Relaxed structures: MgGa3

In MgGa3, every Ga atom was replaced by Al, Zr or In. Each began in the structure of MgGa3, and the atoms and the lattice relaxed within its symmetry.

MgGa3 (Pm-3m), relaxed in r2SCAN (our DFT code):
{"group": "Pm-3m", "cell": {"a": 4.148}, "sites": [["Ga", "3c", 0, 0.5, 0.5], ["Mg", "1a", 0, 0, 0]]}

MgGa3 (Pm-3m), relaxed in PBEsol+SOC (VASP):
{"group": "Pm-3m", "cell": {"a": 4.14}, "sites": [["Ga", "3c", 0, 0.5, 0.5], ["Mg", "1a", 0, 0, 0]]}

MgGa3 (Pm-3m), relaxed in mBEEF (VASP):
{"group": "Pm-3m", "cell": {"a": 4.147}, "sites": [["Ga", "3c", 0, 0.5, 0.5], ["Mg", "1a", 0, 0, 0]]}

MgGa3 (Pm-3m), relaxed in SCAN (GPAW):
{"group": "Pm-3m", "cell": {"a": 4.131}, "sites": [["Ga", "3c", 0, 0.5, 0.5], ["Mg", "1a", 0, 0, 0]]}

MgGa3 (Pm-3m), relaxed in HISS+SOC (our DFT code):
{"group": "Pm-3m", "cell": {"a": 4.153}, "sites": [["Ga", "3c", 0, 0.5, 0.5], ["Mg", "1a", 0, 0, 0]]}

MgAl3 (Pm-3m), relaxed in r2SCAN (our DFT code):
{"group": "Pm-3m", "cell": {"a": 4.1}, "sites": [["Al", "3c", 0, 0.5, 0.5], ["Mg", "1a", 0, 0, 0]]}

MgAl3 (Pm-3m), relaxed in PBEsol (our DFT code):
{"group": "Pm-3m", "cell": {"a": 4.112}, "sites": [["Al", "3c", 0, 0.5, 0.5], ["Mg", "1a", 0, 0, 0]]}

MgAl3 (Pm-3m), relaxed in PBEsol+SOC (VASP):
{"group": "Pm-3m", "cell": {"a": 4.112}, "sites": [["Al", "3c", 0, 0.5, 0.5], ["Mg", "1a", 0, 0, 0]]}

MgAl3 (Pm-3m), relaxed in mBEEF (VASP):
{"group": "Pm-3m", "cell": {"a": 4.087}, "sites": [["Al", "3c", 0, 0.5, 0.5], ["Mg", "1a", 0, 0, 0]]}

MgAl3 (Pm-3m), relaxed in SCAN (GPAW):
{"group": "Pm-3m", "cell": {"a": 4.106}, "sites": [["Al", "3c", 0, 0.5, 0.5], ["Mg", "1a", 0, 0, 0]]}

MgAl3 (Pm-3m), relaxed in HSE06 (our DFT code):
{"group": "Pm-3m", "cell": {"a": 4.125}, "sites": [["Al", "3c", 0, 0.5, 0.5], ["Mg", "1a", 0, 0, 0]]}

MgAl3 (Pm-3m), relaxed in HISS+SOC (our DFT code):
{"group": "Pm-3m", "cell": {"a": 4.114}, "sites": [["Al", "3c", 0, 0.5, 0.5], ["Mg", "1a", 0, 0, 0]]}

MgZr3 (Pm-3m), relaxed in r2SCAN (our DFT code):
{"group": "Pm-3m", "cell": {"a": 4.479}, "sites": [["Mg", "1a", 0, 0, 0], ["Zr", "3c", 0, 0.5, 0.5]]}

MgZr3 (Pm-3m), relaxed in PBEsol+SOC (VASP):
{"group": "Pm-3m", "cell": {"a": 4.418}, "sites": [["Mg", "1a", 0, 0, 0], ["Zr", "3c", 0, 0.5, 0.5]]}

MgZr3 (Pm-3m), relaxed in mBEEF (VASP):
{"group": "Pm-3m", "cell": {"a": 4.452}, "sites": [["Mg", "1a", 0, 0, 0], ["Zr", "3c", 0, 0.5, 0.5]]}

MgZr3 (Pm-3m), relaxed in SCAN (GPAW):
{"group": "Pm-3m", "cell": {"a": 4.466}, "sites": [["Mg", "1a", 0, 0, 0], ["Zr", "3c", 0, 0.5, 0.5]]}

MgZr3 (Pm-3m), relaxed in HSE06 (our DFT code):
{"group": "Pm-3m", "cell": {"a": 4.475}, "sites": [["Mg", "1a", 0, 0, 0], ["Zr", "3c", 0, 0.5, 0.5]]}

MgZr3 (Pm-3m), relaxed in HISS+SOC (our DFT code):
{"group": "Pm-3m", "cell": {"a": 4.491}, "sites": [["Mg", "1a", 0, 0, 0], ["Zr", "3c", 0, 0.5, 0.5]]}

MgIn3 (Pm-3m), relaxed in PBEsol+SOC (VASP):
{"group": "Pm-3m", "cell": {"a": 4.57}, "sites": [["In", "3c", 0, 0.5, 0.5], ["Mg", "1a", 0, 0, 0]]}

MgIn3 (Pm-3m), relaxed in mBEEF (VASP):
{"group": "Pm-3m", "cell": {"a": 4.594}, "sites": [["In", "3c", 0, 0.5, 0.5], ["Mg", "1a", 0, 0, 0]]}

MgIn3 (Pm-3m), relaxed in HSE06 (our DFT code):
{"group": "Pm-3m", "cell": {"a": 4.617}, "sites": [["In", "3c", 0, 0.5, 0.5], ["Mg", "1a", 0, 0, 0]]}

MgIn3 (Pm-3m), relaxed in HISS+SOC (our DFT code):
{"group": "Pm-3m", "cell": {"a": 4.593}, "sites": [["In", "3c", 0, 0.5, 0.5], ["Mg", "1a", 0, 0, 0]]}

MgAl3 (Pm-3m), held on the lattice of MgGa3, relaxed in r2SCAN (our DFT code):
{"group": "Pm-3m", "cell": {"a": 4.148}, "sites": [["Al", "3c", 0, 0.5, 0.5], ["Mg", "1a", 0, 0, 0]]}

MgAl3 (Pm-3m), held on the lattice of MgGa3, relaxed in PBEsol (our DFT code):
{"group": "Pm-3m", "cell": {"a": 4.144}, "sites": [["Al", "3c", 0, 0.5, 0.5], ["Mg", "1a", 0, 0, 0]]}

MgAl3 (Pm-3m), held on the lattice of MgGa3, relaxed in PBEsol+SOC (VASP):
{"group": "Pm-3m", "cell": {"a": 4.14}, "sites": [["Al", "3c", 0, 0.5, 0.5], ["Mg", "1a", 0, 0, 0]]}

MgAl3 (Pm-3m), held on the lattice of MgGa3, relaxed in mBEEF (VASP):
{"group": "Pm-3m", "cell": {"a": 4.146}, "sites": [["Al", "3c", 0, 0.5, 0.5], ["Mg", "1a", 0, 0, 0]]}

MgAl3 (Pm-3m), held on the lattice of MgGa3, relaxed in SCAN (GPAW):
{"group": "Pm-3m", "cell": {"a": 4.131}, "sites": [["Al", "3c", 0, 0.5, 0.5], ["Mg", "1a", 0, 0, 0]]}

MgAl3 (Pm-3m), held on the lattice of MgGa3, relaxed in HSE06 (our DFT code):
{"group": "Pm-3m", "cell": {"a": 4.178}, "sites": [["Al", "3c", 0, 0.5, 0.5], ["Mg", "1a", 0, 0, 0]]}

MgAl3 (Pm-3m), held on the lattice of MgGa3, relaxed in HISS+SOC (our DFT code):
{"group": "Pm-3m", "cell": {"a": 4.153}, "sites": [["Al", "3c", 0, 0.5, 0.5], ["Mg", "1a", 0, 0, 0]]}
